Relaxed structures: Cu2ZnSiSe4

In Cu2ZnSiSe4, one Cu atom in 8 was replaced by Ca or Fe. All runs used one cell of 32 atoms, in which the atoms and the lattice relaxed.

Cu2ZnSiSe4 (Pmn21), relaxed in r2SCAN0:
{"group": "Pmn2_1", "cell": {"a": 7.723, "b": 6.796, "c": 6.451}, "sites": [["Cu", "4b", 0.2475, 0.1735, 0.0019], ["Se", "2a", 0, 0.3547, 0.8737], ["Se", "2a", 0, 0.6793, 0.3455], ["Se", "4b", 0.2386, 0.8347, 0.8749], ["Si", "2a", 0, 0.6692, 0.9918], ["Zn", "2a", 0, 0.3495, 0.4912]]}

Ca substituting for Cu in Cu2ZnSiSe4 (Pmn21), 1 in 8, relaxed in r2SCAN:
32
Lattice="-0.0071 6.8939 6.4669 -0.004 -6.8915 6.4645 7.9056 -0.0005 6.4592" pbc="T T T"
Cu 1.997 1.207 3.222
Se 2.026 -1.167 3.87
Se 0.006 2.177 4.211
Cu 5.883 -1.171 6.407
Zn 4.077 2.522 6.486
Ca 1.886 -1.041 6.686
Se 1.891 -5.796 7.268
Se 5.928 1.077 7.286
Se 1.936 1.61 7.421
Se 4.142 -2.434 7.481
Zn 7.858 -2.425 9.688
Cu 5.925 1.18 9.7
Si 3.97 4.608 9.686
Si 4.002 -2.327 9.792
Cu 2.001 1.208 9.812
Se 2.032 -1.155 10.424
Se 3.964 -4.53 10.509
Se 5.898 -1.139 10.505
Se 3.988 2.401 10.481
Se 5.833 5.771 10.489
Cu 1.936 -1.195 12.867
Cu 5.987 -1.154 12.892
Zn 3.97 2.22 12.944
Si 7.849 -4.751 12.979
Si 7.865 2.399 12.983
Se 7.849 4.592 13.668
Se 7.649 -2.634 13.849
Se 3.966 -2.103 13.815
Se 6.067 1.12 13.752
Cu 5.914 1.193 16.154
Zn 7.847 -2.424 16.323
Se 7.882 2.192 17.121

Ca substituting for Cu in Cu2ZnSiSe4 (Pmn21), 1 in 8, relaxed in PBEsol:
32
Lattice="-0.0087 6.8362 6.4305 -0.005 -6.8334 6.4276 7.8438 -0.0007 6.4209" pbc="T T T"
Cu 1.984 1.19 3.21
Se 2.001 -1.153 3.829
Se 0.008 2.141 4.168
Cu 5.811 -1.162 6.371
Zn 4.056 2.507 6.438
Ca 1.853 -1 6.618
Se 1.89 -5.77 7.242
Se 5.867 1.055 7.258
Se 4.086 -2.403 7.426
Se 1.936 1.623 7.403
Zn 7.79 -2.418 9.619
Cu 5.882 1.169 9.644
Si 3.946 4.563 9.623
Si 3.965 -2.305 9.745
Cu 1.988 1.191 9.759
Se 3.935 -4.52 10.442
Se 2.007 -1.129 10.399
Se 5.866 -1.114 10.45
Se 3.961 2.353 10.421
Se 5.798 5.739 10.439
Cu 1.918 -1.194 12.807
Cu 5.962 -1.145 12.814
Si 7.789 -4.72 12.906
Zn 3.929 2.205 12.871
Si 7.796 2.382 12.91
Se 7.772 4.585 13.582
Se 3.945 -2.066 13.711
Se 6 1.094 13.681
Se 7.589 -2.601 13.781
Cu 5.867 1.182 16.057
Zn 7.793 -2.403 16.236
Se 7.82 2.156 17.003

Ca substituting for Cu in Cu2ZnSiSe4 (Pmn21), 1 in 8, relaxed in HSE06:
32
Lattice="-0.0051 6.9456 6.506 -0.0107 -6.9321 6.4917 7.9681 0.01 6.4896" pbc="T T T"
Cu 2.019 1.25 3.237
Se 2.06 -1.18 3.854
Se 0.006 2.195 4.261
Cu 5.935 -1.184 6.437
Zn 4.111 2.541 6.531
Ca 1.887 -1.061 6.669
Se 1.88 -5.81 7.282
Se 6.014 1.105 7.305
Se 1.933 1.595 7.44
Se 4.152 -2.419 7.54
Zn 7.912 -2.435 9.748
Cu 5.969 1.215 9.749
Si 4.005 4.658 9.742
Si 4.024 -2.318 9.845
Cu 2.018 1.239 9.87
Se 2.069 -1.173 10.466
Se 5.916 -1.152 10.542
Se 4.016 2.471 10.53
Se 5.861 5.805 10.526
Se 3.993 -4.507 10.56
Cu 1.941 -1.208 12.944
Si 7.912 -4.759 13.036
Cu 6.018 -1.163 12.96
Zn 3.999 2.28 13.019
Si 7.931 2.414 13.049
Se 7.908 4.59 13.747
Se 6.129 1.159 13.805
Se 7.722 -2.653 13.916
Se 3.991 -2.124 13.916
Cu 5.957 1.235 16.237
Zn 7.908 -2.425 16.42
Se 7.945 2.226 17.234

Fe substituting for Cu in Cu2ZnSiSe4 (Pmn21), 1 in 8, spin-polarized, relaxed in r2SCAN:
32
Lattice="-0.0107 6.7853 6.4534 0.0038 -6.7945 6.4631 7.7419 -0.013 6.4541" pbc="T T T"
Cu 1.954 1.173 3.213
Zn 0.004 -2.363 3.287
Se 2.021 -1.107 4.056
Se -0.004 2.158 4.202
Cu 5.837 -1.177 6.431
Fe 1.906 -1.179 6.509
Zn 3.87 2.359 6.505
Se 1.858 -5.696 7.284
Se 1.847 1.118 7.284
Se 5.874 1.09 7.278
Se -0.009 4.43 7.267
Se 3.897 -2.18 7.42
Si 3.875 -2.269 9.743
Cu 1.945 1.157 9.677
Cu 5.789 1.157 9.669
Si 3.859 4.524 9.724
Se 3.877 -4.433 10.501
Se 2.012 -1.123 10.507
Se 5.732 -1.121 10.509
Se 3.869 2.356 10.481
Se 5.715 5.672 10.497
Se -0.004 2.159 10.656
Cu 1.921 -1.19 12.898
Cu 5.827 -1.177 12.9
Zn 3.854 2.347 12.949
Si 7.738 -4.579 12.965
Si 7.724 2.252 12.963
Se 7.715 -2.408 13.743
Se 5.868 1.101 13.733
Se 3.875 -2.177 13.88
Cu 5.785 1.159 16.124
Zn 7.727 -2.391 16.218

Fe substituting for Cu in Cu2ZnSiSe4 (Pmn21), 1 in 8, spin-polarized, relaxed in PBEsol:
32
Lattice="-0.0098 6.7227 6.4086 0.0046 -6.7305 6.4168 7.7082 -0.0122 6.4096" pbc="T T T"
Cu 1.945 1.16 3.196
Zn 0.003 -2.335 3.269
Se 2.001 -1.081 4.063
Se -0.003 2.128 4.149
Cu 5.805 -1.173 6.389
Si 0.002 -4.523 6.464
Fe 1.894 -1.166 6.459
Zn 3.855 2.33 6.459
Se 1.865 -5.659 7.246
Se 1.852 1.072 7.237
Se 5.841 1.068 7.236
Se 3.856 -2.13 7.332
Cu 1.94 1.144 9.604
Cu 5.766 1.151 9.601
Si 3.856 -2.244 9.671
Si 3.843 4.482 9.663
Se 3.861 -4.418 10.423
Se 1.993 -1.097 10.449
Se 5.717 -1.094 10.445
Se 3.853 2.304 10.404
Se 5.704 5.635 10.433
Se 0.001 2.125 10.556
Cu 1.915 -1.185 12.815
Cu 5.809 -1.164 12.813
Si 7.691 2.229 12.873
Zn 3.832 2.328 12.855
Se 7.699 -2.344 13.638
Se 5.827 1.083 13.647
Se 7.698 4.404 13.629
Se 3.864 -2.145 13.763
Cu 5.762 1.155 16.014
Zn 7.699 -2.36 16.103

Fe substituting for Cu in Cu2ZnSiSe4 (Pmn21), 1 in 8, spin-polarized, relaxed in r2SCAN0:
32
Lattice="-0.0065 6.8138 6.455 0.002 -6.821 6.4625 7.7257 -0.0086 6.456" pbc="T T T"
Cu 1.954 1.184 3.208
Zn 0.004 -2.383 3.286
Se 2.025 -1.125 4.02
Se -0.001 2.179 4.229
Cu 5.822 -1.184 6.435
Fe 1.898 -1.181 6.501
Zn 3.864 2.384 6.512
Se 1.842 -5.7 7.262
Se 5.872 1.11 7.262
Se 1.836 1.155 7.276
Se 3.894 -2.208 7.458
Si 3.871 -2.273 9.745
Cu 1.947 1.173 9.685
Cu 5.773 1.169 9.671
Si 3.855 4.551 9.726
Se 3.868 -4.41 10.509
Se 2.021 -1.141 10.486
Se 5.71 -1.136 10.494
Se 3.863 2.412 10.494
Se 5.697 5.682 10.485
Se -0.005 2.184 10.685
Cu 1.913 -1.193 12.896
Cu 5.815 -1.182 12.899
Si 7.717 -4.591 12.97
Si 7.714 2.262 12.967
Zn 3.856 2.366 12.962
Se 5.877 1.121 13.72
Se 7.719 4.4 13.726
Se 7.69 -2.456 13.754
Se 3.866 -2.193 13.905
Cu 5.773 1.169 16.129
Zn 7.713 -2.407 16.221

Fe substituting for Cu in Cu2ZnSiSe4 (Pmn21), 1 in 8, spin-polarized, relaxed in HSE06:
32
Lattice="-0.0062 6.8482 6.4869 0.0018 -6.8545 6.4934 7.778 -0.0079 6.4875" pbc="T T T"
Cu 1.966 1.192 3.229
Zn 0.008 -2.396 3.305
Se 2.041 -1.128 4.051
Se -0.002 2.186 4.247
Fe 1.908 -1.19 6.537
Cu 5.862 -1.192 6.467
Zn 3.893 2.399 6.543
Se 1.854 -5.729 7.3
Se 5.916 1.115 7.299
Se 1.849 1.151 7.307
Se 3.914 -2.206 7.486
Cu 1.96 1.182 9.729
Cu 5.814 1.178 9.721
Si 3.895 -2.282 9.79
Si 3.881 4.575 9.777
Se 2.037 -1.143 10.539
Se 5.747 -1.141 10.545
Se 3.889 2.42 10.54
Se 5.734 5.714 10.537
Se 3.894 -4.433 10.553
Se -0.004 2.189 10.734
Si 7.772 -4.613 13.032
Cu 1.924 -1.2 12.962
Cu 5.851 -1.191 12.964
Si 7.767 2.271 13.031
Zn 3.881 2.385 13.025
Se 7.745 -2.461 13.814
Se 5.918 1.126 13.786
Se 7.771 4.423 13.79
Se 3.89 -2.198 13.974
Cu 5.812 1.179 16.208
Zn 7.767 -2.418 16.299
